Relaxed structures: CuInTe2

In CuInTe2, every In atom was replaced by Al, Sc or Ga. Each began in the structure of CuInTe2, and the atoms and the lattice relaxed within its symmetry.

CuGaTe2 (C2/m), held on the lattice of CuInTe2, relaxed in PBE (GPAW):
{"group": "C2/m", "cell": {"a": 7.151, "b": 4.15, "c": 7.203, "beta": 109.2}, "sites": [["Cu", "2a", 0, 0, 0], ["Ga", "2d", 0, 0.5, 0.5], ["Te", "4i", 0.2457, 0, 0.7719]]}
